Relaxed structures: Si2C

One point defect at a time was put into Si2C: Si vacancy (next to 4 Si); Si vacancy (next to 2 C). The perfect cell has 30 atoms. Its lattice was held, and the atoms relaxed.

A neutral Si vacancy (next to 4 Si) in Si2C (Imm2), 30-atom cell, relaxed in PBE (GPAW):
29
Lattice="4.8464 5.0725 2.4035 -4.8464 5.0725 -2.4035 -6.4619 0 4.8069" pbc="T T T"
Si -4.85 5.072 -0.289
Si -1.475 5.072 -0.33
Si -1.621 1.794 0.179
Si -1.621 8.351 0.179
C -3.247 1.714 1.211
C -0.008 1.748 1.236
Si -3.147 5.072 1.231
Si 0.281 5.072 1.164
C -3.247 8.431 1.211
C -0.008 8.397 1.236
Si -6.55 5.072 1.262
Si -6.453 3.141 2.546
Si -3.217 3.127 2.516
Si -0.009 3.197 2.527
Si -0.009 6.948 2.527
Si -6.453 7.004 2.546
Si -3.217 7.018 2.516
C -8.073 3.197 3.624
C -4.819 3.303 3.607
C -1.621 3.32 3.607
C -4.819 6.842 3.607
C -1.621 6.825 3.607
C -8.073 6.947 3.624
Si -4.45 5.072 4.425
Si -1.994 5.072 4.444
Si 1.456 5.072 4.517
Si -4.852 1.916 4.946
Si -4.852 8.229 4.946
Si -0.281 5.072 6.034

A neutral Si vacancy (next to 2 C) in Si2C (Imm2), 30-atom cell, relaxed in PBE (GPAW):
29
Lattice="4.8464 5.0725 2.4035 -4.8464 5.0725 -2.4035 -6.4619 0 4.8069" pbc="T T T"
Si -4.851 5.072 -0.295
Si -1.582 5.072 -0.277
Si -1.613 1.847 0.12
Si -1.613 8.298 0.12
Si -6.635 5.072 1.141
C -3.275 1.742 1.164
C 0.023 1.728 1.197
C -3.275 8.403 1.164
C 0.023 8.417 1.197
Si -3.189 5.072 1.343
Si 0.081 5.072 1.284
Si -0.036 3.08 2.533
Si -0.036 7.065 2.533
Si -3.204 3.069 2.567
Si -3.204 7.076 2.567
Si -6.449 3.212 2.68
Si -6.449 6.933 2.68
C -1.613 2.787 3.533
C -1.613 7.358 3.533
C -8.093 3.34 3.652
C -4.807 3.331 3.669
C -8.093 6.805 3.652
C -4.807 6.814 3.669
Si 1.34 5.072 4.399
Si -4.62 5.072 4.548
Si -4.844 1.851 4.928
Si -4.844 8.294 4.928
Si -2.787 5.072 5.939
Si -0.401 5.072 5.918
